Relaxed structures: C3H6Cl6Si3

Hydrostatic pressure was applied to C3H6Cl6Si3. The atoms and the lattice relaxed at each pressure.

C3H6Cl6Si3 (P-1), relaxed in r2SCAN+D3(BJ):
{"group": "P-1", "cell": {"a": 6.227, "b": 8.161, "c": 12.652, "alpha": 74.0, "beta": 81.3, "gamma": 80.49}, "sites": [["C", "2i", 0.2002, 0.5113, 0.304], ["C", "2i", 0.2885, 0.3238, 0.1183], ["C", "2i", 0.3867, 0.1303, 0.3527], ["Cl", "2i", 0.0204, 0.013, 0.2463], ["Cl", "2i", 0.095, 0.7608, 0.5363], ["Cl", "2i", 0.1616, 0.7309, 0.0528], ["Cl", "2i", 0.2049, 0.5207, 0.8137], ["Cl", "2i", 0.3402, 0.3175, 0.5472], ["Cl", "2i", 0.4567, 0.0587, 0.841], ["H", "2i", 0.0873, 0.6085, 0.3359], ["H", "2i", 0.2274, 0.3136, 0.0442], ["H", "2i", 0.3631, 0.5536, 0.2882], ["H", "2i", 0.3868, 0.0065, 0.414], ["H", "2i", 0.4441, 0.8391, 0.6636], ["H", "2i", 0.4556, 0.3575, 0.0933], ["Si", "2i", 0.1245, 0.5033, 0.1694], ["Si", "2i", 0.2158, 0.3015, 0.4092], ["Si", "2i", 0.3117, 0.1113, 0.2205]]}

C3H6Cl6Si3 (P-1), relaxed in rVV10:
{"group": "P-1", "cell": {"a": 6.182, "b": 8.087, "c": 12.59, "alpha": 74.17, "beta": 81.22, "gamma": 80.79}, "sites": [["C", "2i", 0.2023, 0.5158, 0.3038], ["C", "2i", 0.2904, 0.3239, 0.1153], ["C", "2i", 0.3914, 0.1284, 0.3527], ["Cl", "2i", 0.0158, 0.0083, 0.2463], ["Cl", "2i", 0.0995, 0.7619, 0.5352], ["Cl", "2i", 0.1579, 0.738, 0.0487], ["Cl", "2i", 0.2112, 0.5213, 0.813], ["Cl", "2i", 0.3413, 0.3181, 0.5513], ["Cl", "2i", 0.4526, 0.0661, 0.8436], ["H", "2i", 0.0875, 0.614, 0.3363], ["H", "2i", 0.2266, 0.3128, 0.041], ["H", "2i", 0.3673, 0.5595, 0.2874], ["H", "2i", 0.3908, 0.0028, 0.4146], ["H", "2i", 0.437, 0.8402, 0.6642], ["H", "2i", 0.4598, 0.3584, 0.0891], ["Si", "2i", 0.1245, 0.5061, 0.1678], ["Si", "2i", 0.2178, 0.3023, 0.4101], ["Si", "2i", 0.3137, 0.1083, 0.2191]]}

C3H6Cl6Si3 (P-1), relaxed in r2SCAN+D3(BJ)-ATM:
{"group": "P-1", "cell": {"a": 6.249, "b": 8.205, "c": 12.711, "alpha": 73.94, "beta": 81.32, "gamma": 80.39}, "sites": [["C", "2i", 0.1992, 0.5101, 0.304], ["C", "2i", 0.2877, 0.3237, 0.1192], ["C", "2i", 0.3849, 0.1306, 0.3528], ["Cl", "2i", 0.0206, 0.0143, 0.2463], ["Cl", "2i", 0.095, 0.7603, 0.5367], ["Cl", "2i", 0.1631, 0.729, 0.0538], ["Cl", "2i", 0.2041, 0.52, 0.8142], ["Cl", "2i", 0.3396, 0.3172, 0.546], ["Cl", "2i", 0.4579, 0.057, 0.8401], ["H", "2i", 0.0865, 0.6069, 0.3357], ["H", "2i", 0.2268, 0.3137, 0.0453], ["H", "2i", 0.3615, 0.5519, 0.2885], ["H", "2i", 0.3846, 0.0073, 0.4139], ["H", "2i", 0.4464, 0.8395, 0.6632], ["H", "2i", 0.4543, 0.3569, 0.0944], ["Si", "2i", 0.1244, 0.5027, 0.1698], ["Si", "2i", 0.2148, 0.3012, 0.4089], ["Si", "2i", 0.3106, 0.112, 0.221]]}

C3H6Cl6Si3 (P-1), relaxed in HSE06+D3(BJ):
{"group": "P-1", "cell": {"a": 6.21, "b": 8.148, "c": 12.63, "alpha": 74.02, "beta": 81.28, "gamma": 80.41}, "sites": [["C", "2i", 0.2001, 0.5116, 0.3038], ["C", "2i", 0.2881, 0.3238, 0.1178], ["C", "2i", 0.3871, 0.1299, 0.3524], ["Cl", "2i", 0.0196, 0.0133, 0.2464], ["Cl", "2i", 0.0951, 0.7606, 0.5366], ["Cl", "2i", 0.1605, 0.7307, 0.0527], ["Cl", "2i", 0.2055, 0.5202, 0.8138], ["Cl", "2i", 0.3401, 0.3174, 0.5468], ["Cl", "2i", 0.4577, 0.059, 0.8414], ["H", "2i", 0.0866, 0.6088, 0.3359], ["H", "2i", 0.2256, 0.3136, 0.0439], ["H", "2i", 0.3634, 0.5536, 0.2879], ["H", "2i", 0.3864, 0.0059, 0.4138], ["H", "2i", 0.4434, 0.8398, 0.664], ["H", "2i", 0.4556, 0.357, 0.0927], ["Si", "2i", 0.1241, 0.5034, 0.1693], ["Si", "2i", 0.2159, 0.3015, 0.4089], ["Si", "2i", 0.3111, 0.1113, 0.2202]]}

C3H6Cl6Si3 (P-1), at 0.5 GPa, relaxed in r2SCAN+D3(BJ):
{"group": "P-1", "cell": {"a": 6.14, "b": 8.001, "c": 12.419, "alpha": 74.24, "beta": 81.29, "gamma": 80.78}, "sites": [["C", "2i", 0.2029, 0.5163, 0.3043], ["C", "2i", 0.2926, 0.3248, 0.1152], ["C", "2i", 0.3931, 0.1294, 0.353], ["Cl", "2i", 0.0189, 0.01, 0.2459], ["Cl", "2i", 0.0959, 0.7624, 0.5348], ["Cl", "2i", 0.1549, 0.7382, 0.049], ["Cl", "2i", 0.208, 0.5236, 0.8123], ["Cl", "2i", 0.3415, 0.3186, 0.5524], ["Cl", "2i", 0.4527, 0.0656, 0.8438], ["H", "2i", 0.088, 0.6147, 0.3369], ["H", "2i", 0.2313, 0.3135, 0.0397], ["H", "2i", 0.3675, 0.5607, 0.2878], ["H", "2i", 0.3935, 0.0035, 0.4153], ["H", "2i", 0.4357, 0.8385, 0.664], ["H", "2i", 0.4617, 0.3602, 0.09], ["Si", "2i", 0.1249, 0.5062, 0.1679], ["Si", "2i", 0.219, 0.3028, 0.4108], ["Si", "2i", 0.3156, 0.109, 0.2189]]}

C3H6Cl6Si3 (P-1), at 0.5 GPa, relaxed in rVV10:
{"group": "P-1", "cell": {"a": 6.115, "b": 7.962, "c": 12.397, "alpha": 74.39, "beta": 81.21, "gamma": 81.05}, "sites": [["C", "2i", 0.2047, 0.5197, 0.3042], ["C", "2i", 0.2942, 0.3249, 0.1126], ["C", "2i", 0.3971, 0.1279, 0.3528], ["Cl", "2i", 0.0152, 0.0063, 0.2458], ["Cl", "2i", 0.0995, 0.7636, 0.5338], ["Cl", "2i", 0.1523, 0.7437, 0.0459], ["Cl", "2i", 0.2131, 0.5244, 0.8117], ["Cl", "2i", 0.3427, 0.319, 0.5557], ["Cl", "2i", 0.4491, 0.0714, 0.8461], ["H", "2i", 0.0882, 0.6187, 0.3373], ["H", "2i", 0.2306, 0.3128, 0.0371], ["H", "2i", 0.3709, 0.5653, 0.2872], ["H", "2i", 0.397, 0.0007, 0.4154], ["H", "2i", 0.4298, 0.8393, 0.6647], ["H", "2i", 0.4652, 0.3608, 0.0864], ["Si", "2i", 0.1252, 0.5082, 0.1667], ["Si", "2i", 0.2209, 0.3033, 0.4115], ["Si", "2i", 0.3174, 0.1067, 0.2176]]}

C3H6Cl6Si3 (P-1), at 0.5 GPa, relaxed in r2SCAN+D3(BJ)-ATM:
{"group": "P-1", "cell": {"a": 6.155, "b": 8.034, "c": 12.462, "alpha": 74.15, "beta": 81.31, "gamma": 80.71}, "sites": [["C", "2i", 0.2025, 0.5155, 0.3043], ["C", "2i", 0.2921, 0.3251, 0.1159], ["C", "2i", 0.392, 0.1297, 0.3531], ["Cl", "2i", 0.0194, 0.011, 0.246], ["Cl", "2i", 0.0956, 0.762, 0.535], ["Cl", "2i", 0.1565, 0.7371, 0.0497], ["Cl", "2i", 0.2073, 0.5227, 0.8127], ["Cl", "2i", 0.3414, 0.3182, 0.5516], ["Cl", "2i", 0.4533, 0.0638, 0.8431], ["H", "2i", 0.0878, 0.6136, 0.3368], ["H", "2i", 0.231, 0.3141, 0.0405], ["H", "2i", 0.3667, 0.5595, 0.288], ["H", "2i", 0.3921, 0.0042, 0.4153], ["H", "2i", 0.4371, 0.8386, 0.6637], ["H", "2i", 0.4609, 0.3601, 0.0909], ["Si", "2i", 0.125, 0.506, 0.1682], ["Si", "2i", 0.2186, 0.3027, 0.4107], ["Si", "2i", 0.3151, 0.1098, 0.2193]]}

C3H6Cl6Si3 (P-1), at 0.5 GPa, relaxed in HSE06+D3(BJ):
{"group": "P-1", "cell": {"a": 6.123, "b": 7.992, "c": 12.404, "alpha": 74.22, "beta": 81.29, "gamma": 80.74}, "sites": [["C", "2i", 0.2032, 0.5166, 0.3042], ["C", "2i", 0.2922, 0.325, 0.1148], ["C", "2i", 0.3935, 0.1291, 0.3528], ["Cl", "2i", 0.0181, 0.0105, 0.2462], ["Cl", "2i", 0.0958, 0.7622, 0.5351], ["Cl", "2i", 0.1547, 0.738, 0.0491], ["Cl", "2i", 0.2083, 0.5229, 0.8124], ["Cl", "2i", 0.3415, 0.3184, 0.5519], ["Cl", "2i", 0.4538, 0.0653, 0.844], ["H", "2i", 0.088, 0.615, 0.337], ["H", "2i", 0.2295, 0.3139, 0.0396], ["H", "2i", 0.3685, 0.5604, 0.2875], ["H", "2i", 0.3934, 0.0031, 0.4151], ["H", "2i", 0.435, 0.8387, 0.6644], ["H", "2i", 0.4617, 0.3599, 0.0895], ["Si", "2i", 0.1248, 0.5063, 0.1679], ["Si", "2i", 0.2192, 0.3028, 0.4105], ["Si", "2i", 0.315, 0.1093, 0.2188]]}

C3H6Cl6Si3 (P-1), at 1 GPa, relaxed in r2SCAN+D3(BJ):
{"group": "P-1", "cell": {"a": 6.073, "b": 7.893, "c": 12.269, "alpha": 74.17, "beta": 81.32, "gamma": 81.01}, "sites": [["C", "2i", 0.2054, 0.5202, 0.3048], ["C", "2i", 0.296, 0.327, 0.1133], ["C", "2i", 0.3982, 0.1293, 0.3536], ["Cl", "2i", 0.0177, 0.0091, 0.246], ["Cl", "2i", 0.0966, 0.7629, 0.5339], ["Cl", "2i", 0.1507, 0.7444, 0.0465], ["Cl", "2i", 0.2092, 0.5242, 0.8112], ["Cl", "2i", 0.3436, 0.3187, 0.5567], ["Cl", "2i", 0.4501, 0.0696, 0.8446], ["H", "2i", 0.0893, 0.6195, 0.3378], ["H", "2i", 0.2342, 0.3151, 0.037], ["H", "2i", 0.3715, 0.5659, 0.2878], ["H", "2i", 0.3979, 0.0018, 0.4167], ["H", "2i", 0.4287, 0.8379, 0.6637], ["H", "2i", 0.4667, 0.3634, 0.0879], ["Si", "2i", 0.1263, 0.5091, 0.1673], ["Si", "2i", 0.2224, 0.3039, 0.4124], ["Si", "2i", 0.3188, 0.1086, 0.2184]]}

C3H6Cl6Si3 (P-1), at 1 GPa, relaxed in rVV10:
{"group": "P-1", "cell": {"a": 6.056, "b": 7.875, "c": 12.255, "alpha": 74.37, "beta": 81.32, "gamma": 81.38}, "sites": [["C", "2i", 0.2078, 0.5236, 0.3044], ["C", "2i", 0.2979, 0.3273, 0.1108], ["C", "2i", 0.4012, 0.1281, 0.3535], ["Cl", "2i", 0.0141, 0.0061, 0.2458], ["Cl", "2i", 0.099, 0.7644, 0.533], ["Cl", "2i", 0.1489, 0.75, 0.0433], ["Cl", "2i", 0.2132, 0.5254, 0.8116], ["Cl", "2i", 0.3438, 0.3198, 0.5595], ["Cl", "2i", 0.4477, 0.074, 0.8473], ["H", "2i", 0.0909, 0.6234, 0.3378], ["H", "2i", 0.2339, 0.3148, 0.0344], ["H", "2i", 0.3757, 0.57, 0.287], ["H", "2i", 0.4003, 0.9996, 0.4168], ["H", "2i", 0.424, 0.8384, 0.6642], ["H", "2i", 0.4703, 0.3642, 0.0846], ["Si", "2i", 0.1271, 0.5113, 0.1657], ["Si", "2i", 0.2239, 0.3048, 0.4126], ["Si", "2i", 0.32, 0.107, 0.2169]]}

C3H6Cl6Si3 (P-1), at 1 GPa, relaxed in r2SCAN+D3(BJ)-ATM:
{"group": "P-1", "cell": {"a": 6.087, "b": 7.919, "c": 12.293, "alpha": 74.25, "beta": 81.33, "gamma": 81.0}, "sites": [["C", "2i", 0.2051, 0.5198, 0.3045], ["C", "2i", 0.2958, 0.3267, 0.1137], ["C", "2i", 0.3968, 0.1295, 0.3537], ["Cl", "2i", 0.0174, 0.0097, 0.2461], ["Cl", "2i", 0.0958, 0.763, 0.5339], ["Cl", "2i", 0.1517, 0.7437, 0.0469], ["Cl", "2i", 0.209, 0.5235, 0.8122], ["Cl", "2i", 0.3427, 0.319, 0.5557], ["Cl", "2i", 0.4508, 0.0677, 0.8452], ["H", "2i", 0.0891, 0.6188, 0.3375], ["H", "2i", 0.2343, 0.3151, 0.0374], ["H", "2i", 0.3709, 0.5653, 0.2876], ["H", "2i", 0.3967, 0.0024, 0.4166], ["H", "2i", 0.4305, 0.8378, 0.6635], ["H", "2i", 0.4662, 0.3631, 0.0885], ["Si", "2i", 0.126, 0.509, 0.167], ["Si", "2i", 0.2214, 0.3042, 0.412], ["Si", "2i", 0.3177, 0.1089, 0.2185]]}

C3H6Cl6Si3 (P-1), at 2 GPa, relaxed in r2SCAN+D3(BJ):
{"group": "P-1", "cell": {"a": 5.981, "b": 7.739, "c": 12.032, "alpha": 74.42, "beta": 81.17, "gamma": 81.34}, "sites": [["C", "2i", 0.209, 0.5255, 0.3045], ["C", "2i", 0.3018, 0.3283, 0.1097], ["C", "2i", 0.4042, 0.1284, 0.3539], ["Cl", "2i", 0.0152, 0.0075, 0.2458], ["Cl", "2i", 0.0977, 0.7648, 0.5322], ["Cl", "2i", 0.1446, 0.7519, 0.0423], ["Cl", "2i", 0.2118, 0.5284, 0.8098], ["Cl", "2i", 0.3435, 0.3201, 0.5617], ["Cl", "2i", 0.4466, 0.0764, 0.8479], ["H", "2i", 0.0907, 0.626, 0.3384], ["H", "2i", 0.2416, 0.3157, 0.0316], ["H", "2i", 0.3771, 0.5735, 0.2867], ["H", "2i", 0.4037, 0.9988, 0.418], ["H", "2i", 0.4202, 0.8375, 0.6642], ["H", "2i", 0.4751, 0.3664, 0.085], ["Si", "2i", 0.1272, 0.5123, 0.1653], ["Si", "2i", 0.2252, 0.3057, 0.4136], ["Si", "2i", 0.3227, 0.1066, 0.2166]]}

C3H6Cl6Si3 (P-1), at 2 GPa, relaxed in rVV10:
{"group": "P-1", "cell": {"a": 5.98, "b": 7.736, "c": 12.058, "alpha": 74.51, "beta": 81.16, "gamma": 81.54}, "sites": [["C", "2i", 0.2102, 0.5281, 0.3044], ["C", "2i", 0.3031, 0.3288, 0.1079], ["C", "2i", 0.4069, 0.1274, 0.3537], ["Cl", "2i", 0.0119, 0.0054, 0.2456], ["Cl", "2i", 0.1007, 0.7656, 0.5318], ["Cl", "2i", 0.1429, 0.7562, 0.04], ["Cl", "2i", 0.2152, 0.5288, 0.8097], ["Cl", "2i", 0.3441, 0.3203, 0.564], ["Cl", "2i", 0.4445, 0.0803, 0.8495], ["H", "2i", 0.0911, 0.6289, 0.3386], ["H", "2i", 0.241, 0.3158, 0.0298], ["H", "2i", 0.3796, 0.5767, 0.2864], ["H", "2i", 0.4059, 0.9969, 0.4178], ["H", "2i", 0.4163, 0.8379, 0.6647], ["H", "2i", 0.4777, 0.3669, 0.0826], ["Si", "2i", 0.1278, 0.5141, 0.1643], ["Si", "2i", 0.2263, 0.3061, 0.4139], ["Si", "2i", 0.3236, 0.1054, 0.2156]]}

C3H6Cl6Si3 (P-1), at 2 GPa, relaxed in r2SCAN+D3(BJ)-ATM:
{"group": "P-1", "cell": {"a": 5.991, "b": 7.76, "c": 12.062, "alpha": 74.39, "beta": 81.21, "gamma": 81.29}, "sites": [["C", "2i", 0.2085, 0.5249, 0.3045], ["C", "2i", 0.3013, 0.3282, 0.1102], ["C", "2i", 0.4035, 0.1284, 0.3539], ["Cl", "2i", 0.0157, 0.0078, 0.2458], ["Cl", "2i", 0.0975, 0.7646, 0.5325], ["Cl", "2i", 0.1454, 0.751, 0.0428], ["Cl", "2i", 0.2115, 0.528, 0.8102], ["Cl", "2i", 0.3434, 0.32, 0.561], ["Cl", "2i", 0.4469, 0.0755, 0.8476], ["H", "2i", 0.0903, 0.6252, 0.3382], ["H", "2i", 0.241, 0.3157, 0.0322], ["H", "2i", 0.3763, 0.5727, 0.2868], ["H", "2i", 0.4028, 0.9991, 0.4179], ["H", "2i", 0.4211, 0.8378, 0.664], ["H", "2i", 0.4743, 0.3661, 0.0855], ["Si", "2i", 0.1271, 0.5119, 0.1654], ["Si", "2i", 0.2248, 0.3055, 0.4134], ["Si", "2i", 0.3224, 0.1069, 0.2168]]}

C3H6Cl6Si3 (P-1), at 2 GPa, relaxed in HSE06+D3(BJ):
{"group": "P-1", "cell": {"a": 5.964, "b": 7.725, "c": 12.014, "alpha": 74.42, "beta": 81.19, "gamma": 81.31}, "sites": [["C", "2i", 0.2093, 0.5258, 0.3044], ["C", "2i", 0.3017, 0.3283, 0.1093], ["C", "2i", 0.4048, 0.128, 0.3537], ["Cl", "2i", 0.0147, 0.0076, 0.246], ["Cl", "2i", 0.0978, 0.7647, 0.5327], ["Cl", "2i", 0.1444, 0.7517, 0.0424], ["Cl", "2i", 0.2118, 0.5282, 0.8101], ["Cl", "2i", 0.3433, 0.3201, 0.5612], ["Cl", "2i", 0.4474, 0.0763, 0.848], ["H", "2i", 0.0909, 0.6264, 0.3384], ["H", "2i", 0.2399, 0.3158, 0.0314], ["H", "2i", 0.3782, 0.573, 0.2865], ["H", "2i", 0.404, 0.9982, 0.4178], ["H", "2i", 0.4195, 0.8375, 0.6646], ["H", "2i", 0.4755, 0.3659, 0.0845], ["Si", "2i", 0.1273, 0.5122, 0.1652], ["Si", "2i", 0.2252, 0.3055, 0.4133], ["Si", "2i", 0.3223, 0.1067, 0.2164]]}
